Relaxed structures: Cu8GaGe2

In Cu8GaGe2, a fraction x of the Ge atoms was replaced by Si. Every composition used one cell of 11 atoms with 2 of these sites, and the atoms and the lattice relaxed.

Cu8GaSiGe (Imm2), relaxed in PBEsol:
{"group": "Imm2", "cell": {"a": 3.859, "b": 6.219, "c": 11.387}, "sites": [["Cu", "2a", 0, 0, 0.1627], ["Cu", "2a", 0, 0, 0.8382], ["Cu", "4d", 0, 0.2149, 0.6524], ["Cu", "4d", 0, 0.2336, 0.3435], ["Cu", "4d", 0, 0.2866, 0.0024], ["Ga", "2b", 0, 0.5, 0.5024], ["Ge", "2b", 0, 0.5, 0.819], ["Si", "2b", 0, 0.5, 0.1812]]}

Cu8GaSiGe (Imm2), relaxed in HSE06:
{"group": "Imm2", "cell": {"a": 3.922, "b": 6.271, "c": 11.592}, "sites": [["Cu", "2a", 0, 0, 0.1644], ["Cu", "2a", 0, 0, 0.8364], ["Cu", "4d", 0, 0.2135, 0.6509], ["Cu", "4d", 0, 0.232, 0.3452], ["Cu", "4d", 0, 0.287, 0.0024], ["Ga", "2b", 0, 0.5, 0.5026], ["Ge", "2b", 0, 0.5, 0.8179], ["Si", "2b", 0, 0.5, 0.1818]]}

Cu8GaSi2 (Immm), relaxed in PBEsol:
{"group": "Immm", "cell": {"a": 3.827, "b": 6.183, "c": 11.3}, "sites": [["Cu", "4g", 0, 0.292, 0], ["Cu", "4i", 0, 0, 0.1614], ["Cu", "8l", 0, 0.2212, 0.3442], ["Ga", "2b", 0, 0.5, 0.5], ["Si", "4j", 0, 0.5, 0.1823]]}

Cu8GaSi2 (Immm), relaxed in HSE06:
{"group": "Immm", "cell": {"a": 3.884, "b": 6.245, "c": 11.489}, "sites": [["Cu", "4g", 0, 0.2919, 0], ["Cu", "4i", 0, 0, 0.1629], ["Cu", "8l", 0, 0.2201, 0.3451], ["Ga", "2b", 0, 0.5, 0.5], ["Si", "4j", 0, 0.5, 0.1823]]}
